Relaxed structures: Ti3Ir

In Ti3Ir, one Ir atom in 8 was replaced by Fe or Pt. All runs used one cell of 32 atoms, in which the atoms and the lattice relaxed.

Fe substituting for Ir in Ti3Ir (Pm-3n), 1 in 8, relaxed in PBE:
{"group": "Im-3", "cell": {"a": 10.011}, "sites": [["Fe", "2a", 0, 0, 0], ["Ir", "6b", 0, 0, 0.5], ["Ir", "8c", 0.25, 0.25, 0.25], ["Ti", "24g", 0, 0.2475, 0.1239], ["Ti", "24g", 0, 0.2504, 0.3746]]}

Fe substituting for Ir in Ti3Ir (Pm-3n), 1 in 8, relaxed in r2SCAN:
{"group": "Im-3", "cell": {"a": 9.97}, "sites": [["Fe", "2a", 0, 0, 0], ["Ir", "6b", 0, 0, 0.5], ["Ir", "8c", 0.25, 0.25, 0.25], ["Ti", "24g", 0, 0.2473, 0.1238], ["Ti", "24g", 0, 0.2504, 0.3747]]}

Pt substituting for Ir in Ti3Ir (Pm-3n), 1 in 8, relaxed in PBE:
{"group": "Im-3", "cell": {"a": 10.039}, "sites": [["Ir", "6b", 0, 0, 0.5], ["Ir", "8c", 0.25, 0.25, 0.25], ["Pt", "2a", 0, 0, 0], ["Ti", "24g", 0, 0.2503, 0.3745], ["Ti", "24g", 0, 0.2521, 0.1246]]}

Pt substituting for Ir in Ti3Ir (Pm-3n), 1 in 8, relaxed in r2SCAN:
{"group": "Im-3", "cell": {"a": 9.999}, "sites": [["Ir", "6b", 0, 0, 0.5], ["Ir", "8c", 0.25, 0.25, 0.25], ["Pt", "2a", 0, 0, 0], ["Ti", "24g", 0, 0.2503, 0.3745], ["Ti", "24g", 0, 0.252, 0.1245]]}
